Cu7Ga (P2/m)

This crystal was modelled from Cu7Al (P2/m; itself made from Cu by substitution) by replacing Al by Ga.

PBE: plane-wave DFT (VASP), gave the structure
PET-OMAD-S: machine-learned potential, relaxed for itself

Computing times, on virtual CPUs of a shared server
Method | k-points | One run
PBE (VASP) | 8×13×4 | 3.2 min on 2 CPUs
PET-OMAD-S | n/a | under 1 s on 1 CPU
One run is the wall time to compute the 8-atom cell from scratch, at fixed geometry with those k-points, plus any analysis of its bands, orbitals and charges, which differs between methods.

The density of states is a broadened average over interpolated bands, and can be 20% or more from the value at the Fermi level itself.

The crystal is monoclinic (P2/m). Its primitive cell in JSON:
{"lattice_angstrom": [[4.4689, 0.0, -0.0169], [0.0, 2.6163, 0.0], [-1.5211, 0.0, 8.4922]], "species": ["Ga", "Cu", "Cu", "Cu", "Cu", "Cu", "Cu", "Cu"], "fractional": [[0.5, 0.0, 0.0], [0.75, 0.0, 0.746], [0.7528, 0.5, 0.2544], [0.25, 0.0, 0.254], [0.5, 0.5, 0.5], [0.0, 0.0, 0.5], [0.2472, 0.5, 0.7456], [0.0, 0.5, 0.0]]}

Property | PBE | PET-OMAD-S
Formation energy (eV/atom) | −0.024 | −0.037
Volume per atom (Å³) | 12.40 | 11.72
Bulk modulus (GPa) | n/a | 140
Density of states at E_F (states/eV per atom) | 0.33 | n/a

It has no band gap in PBE, and the states at the Fermi level are mainly Cu d and Cu p. The tight-binding model GFN1-xTB disagrees on the volume per atom, giving 14.81 Å³.

At 0 K, PET-OMAD-S finds no imaginary vibration in a supercell of 64 atoms.